Computed properties of BaMgN12 (F222)

This crystal was built from CaN6 (Fddd) by replacing Ca by Ba, then replacing 50% of the Ba by Mg in an ordered pattern.

We optimised the atoms and lattice with plane-wave r2SCAN in our DFT code, keeping the symmetry. For comparison we relaxed it with the hybrid HSE06 (our DFT code).

Computing times, on virtual CPUs of a shared AMD EPYC server
Method | k-points | One run
r2SCAN (our DFT code) | 5×5×5 | 57 s on 1 CPU
r2SCAN+D4+SOC (our DFT code) | 5×5×5 | 97 s on 1 CPU
r2SCAN-L (VASP) | 5×5×5 | not given
HISS (our DFT code) | 3×3×3 | 62 s on 1 CPU
HSE06 (our DFT code) | 3×3×3 | 59 s on 1 CPU
HSE06 (VASP) | 3×3×3 | not given
One run is the wall time to compute the 14-atom cell from scratch, at fixed geometry with those k-points, plus any analysis of its bands, orbitals and charges, which differs between methods. Semilocal runs correct the energies, forces and stresses of HISS (our DFT code), HSE06 (our DFT code) and HSE06 (VASP) for a coarse k-mesh, and a single run's time leaves them out.

A machine-learned potential finds that this structure, once disturbed, distorts and gains at least 41 meV per atom. The HSE06 k-mesh is coarse, which can put its gap about 0.05 eV off.

The crystal is orthorhombic (F222). Its primitive cell in extended XYZ format, in Å:
14
Lattice="0 5.7405 6.0122 2.8522 0 6.0122 2.8522 5.7405 0" pbc="T T T"
N 1.426 2.87 1.651
N 2.852 5.741 1.746
N 1.426 2.87 4.361
N 2.852 5.741 10.278
N 3.624 10.597 7.733
N 3.294 3.503 7.681
N 4.933 6.625 7.733
N 2.411 7.978 7.681
N 3.624 6.625 10.303
N 3.294 7.978 4.344
N 4.933 10.597 10.303
N 2.411 3.503 4.344
Mg 4.278 8.611 9.018
Ba 2.852 5.741 6.012

Property | Method and value
Band gap (eV) | r2SCAN gives 3.59, HSE06 gives 4.41
Formation energy (eV/atom) | r2SCAN gives −0.033, HSE06 gives 0.101
Volume per atom (Å³) | r2SCAN gives 14.06, HSE06 gives 14.30
Harmonic-mean electron mass (m_e) | r2SCAN gives 0.790, HSE06 gives 0.734

In r2SCAN the gap is direct; the valence edge is mainly N p; the conduction edge is mainly N p. Local-orbital PBEsol+D3 in the program SIESTA disagrees on the formation energy, giving −0.305 eV/atom. LDA in the program GPAW disagrees on the formation energy, giving −0.292 eV/atom.

At 0 K, r2SCAN finds it unstable, with imaginary vibration at the zone centre (down to 71i cm⁻¹), though local-orbital PBEsol+D3 in the program SIESTA finds no imaginary vibration at the zone centre.